Relaxed structures: Fe2AlO4

In Fe2AlO4, a fraction x of the Al atoms was replaced by Ga. Every composition used one cell of 14 atoms with 2 of these sites, and the atoms and the lattice relaxed.

Fe2AlO4 (Fd-3m), spin-polarized, relaxed in PBEsol (Quantum ESPRESSO):
{"group": "Fd-3m", "origin": 2, "cell": {"a": 8.247}, "sites": [["Al", "8a", 0.125, 0.125, 0.125], ["Fe", "16d", 0, 0, 0.5], ["O", "32e", 0.0002, 0.0002, 0.7498]]}

Fe2AlO4 (Fd-3m), spin-polarized, relaxed in PBE+U (VASP):
{"group": "Fd-3m", "origin": 2, "cell": {"a": 8.344}, "sites": [["Al", "8a", 0.125, 0.125, 0.125], ["Fe", "16d", 0, 0, 0.5], ["O", "32e", 0.0001, 0.0001, 0.2499]]}

Fe4AlGaO8 (F-43m), spin-polarized, relaxed in PBE+U (VASP):
{"group": "F-43m", "cell": {"a": 8.406}, "sites": [["Al", "4b", 0, 0, 0.5], ["Fe", "16e", 0.1259, 0.1259, 0.8741], ["Ga", "4c", 0.25, 0.25, 0.25], ["O", "16e", 0.1208, 0.1208, 0.1208], ["O", "16e", 0.1246, 0.1246, 0.6246]]}

Fe2GaO4 (Fd-3m), spin-polarized, relaxed in PBE+U (VASP):
{"group": "Fd-3m", "origin": 2, "cell": {"a": 8.468}, "sites": [["Fe", "16d", 0, 0, 0.5], ["Ga", "8a", 0.125, 0.125, 0.125], ["O", "32e", 0.0039, 0.0039, 0.7461]]}
